Relaxed structures: Cd3Zn3TeS2Se3

One point defect at a time was put into Cd3Zn3TeS2Se3: Te-on-Se antisite; Cd vacancy; Te-on-Cd antisite. The perfect cell has 36 atoms. Its lattice was held, and the atoms relaxed.

A neutral Te-on-Se antisite in Cd3Zn3TeS2Se3 (P31m), 36-atom cell, relaxed in PBE:
36
Lattice="-6.2872 -3.6299 6.906 -6.2872 3.6299 -6.906 0 -7.2599 -6.906" pbc="T T T"
S -8.352 -4.82 -11.394
S -4.191 -4.861 -11.326
Te -6.296 -1.205 -11.3
Te -10.437 -6.074 -7.7
Se -2.172 -6.072 -7.665
Se -6.266 -5.99 -7.663
Se -8.412 -2.428 -7.669
Se -4.147 -2.446 -7.669
Se -6.295 1.239 -7.669
Zn -6.286 -1.211 -7.062
Zn -8.294 -4.783 -6.772
Zn -4.196 -4.834 -6.812
S -10.48 -1.246 -4.488
Te -6.307 -8.458 -4.44
S -8.364 -4.83 -4.42
S -4.188 -4.838 -4.447
Te -6.287 -1.21 -4.414
S -2.096 -1.214 -4.447
Cd -10.305 -6.15 -3.444
Cd -2.27 -6.152 -3.428
Cd -6.274 -5.857 -3.423
Cd -8.552 -2.508 -3.42
Cd -4.023 -2.517 -3.429
Cd -6.296 1.401 -3.42
Se -6.306 -5.973 -0.759
Se -8.425 -2.468 -0.757
Se -4.149 -2.445 -0.761
Zn -6.297 -1.205 -0.161
Zn -6.391 -8.41 -0.126
Zn -8.391 -4.839 0.094
Zn -4.19 -4.849 0.068
Zn -10.483 -1.316 0.134
Zn -2.087 -1.207 0.068
Cd -4.009 -2.526 3.315
Cd -6.286 -5.848 3.478
Cd -8.544 -2.528 3.483

A neutral Cd vacancy in Cd3Zn3TeS2Se3 (P31m), 36-atom cell, spin-polarized, relaxed in PBE:
35
Lattice="-6.2872 -3.6299 6.906 -6.2872 3.6299 -6.906 0 -7.2599 -6.906" pbc="T T T"
S -4.186 -4.853 -11.325
Te -6.327 -1.187 -11.292
Se -10.466 -6.057 -7.75
Se -2.132 -6.061 -7.684
Se -8.437 -2.463 -7.674
Se -4.158 -2.439 -7.667
Se -6.277 1.279 -7.674
Se -6.313 -6.019 -7.648
Zn -6.308 -1.198 -7.078
Zn -8.477 -4.885 -6.808
Zn -4.203 -4.851 -6.838
S -2.262 -8.541 -4.456
S -4.203 -4.85 -4.465
S -2.093 -1.195 -4.465
S -8.369 -4.838 -4.419
Te -6.293 -1.207 -4.426
Cd -2.309 -6.247 -3.456
Cd -6.277 -5.978 -3.476
Cd -8.629 -2.426 -3.452
Cd -6.405 1.426 -3.452
Cd -10.329 -6.136 -3.443
Cd -4.013 -2.523 -3.443
Se -6.296 -6.013 -0.778
Se -4.12 -2.461 -0.792
Se -8.423 -2.413 -0.742
Zn -6.233 -8.501 -0.144
Zn -6.242 -1.236 -0.086
Zn -4.2 -4.862 0.132
Zn -8.379 -4.824 0.068
Zn -2.081 -1.192 0.132
Zn -10.487 -1.106 0.098
S -4.213 -4.66 2.45
Te -5.941 -1.41 2.572
Cd -8.44 -2.464 3.43
Cd -6.223 -5.766 3.45

A neutral Te-on-Cd antisite in Cd3Zn3TeS2Se3 (P31m), 36-atom cell, relaxed in PBE:
36
Lattice="-6.2872 -3.6299 6.906 -6.2872 3.6299 -6.906 0 -7.2599 -6.906" pbc="T T T"
S -8.262 -4.767 -11.428
S -4.187 -4.834 -11.343
Te -6.316 -1.193 -11.318
Se -2.183 -6.057 -7.697
Se -6.314 -5.947 -7.672
Se -8.458 -2.428 -7.679
Se -4.162 -2.437 -7.688
Se -6.317 1.279 -7.679
Se -10.486 -6.046 -7.464
Zn -6.298 -1.204 -7.104
Zn -8.366 -4.799 -6.773
Zn -4.214 -4.821 -6.818
S -4.239 -4.827 -4.46
S -10.481 -1.351 -4.522
Te -6.278 -1.215 -4.467
S -2.13 -1.175 -4.46
Te -6.169 -8.538 -4.442
S -8.386 -4.847 -4.437
Cd -6.321 -5.97 -3.491
Cd -10.325 -6.139 -3.449
Cd -2.324 -6.099 -3.433
Cd -8.485 -2.55 -3.414
Cd -4.028 -2.514 -3.438
Cd -6.226 1.363 -3.414
Te -9.677 0.747 -3.176
Se -6.325 -5.971 -0.791
Se -8.486 -2.449 -0.766
Se -4.221 -2.403 -0.78
Zn -6.389 -8.411 -0.155
Zn -6.439 -1.122 -0.089
Zn -4.231 -4.788 -0.009
Zn -2.16 -1.202 -0.009
Zn -8.41 -4.83 0.088
Zn -10.506 -1.245 0.133
Cd -8.47 -2.431 3.415
Cd -6.359 -5.828 3.473
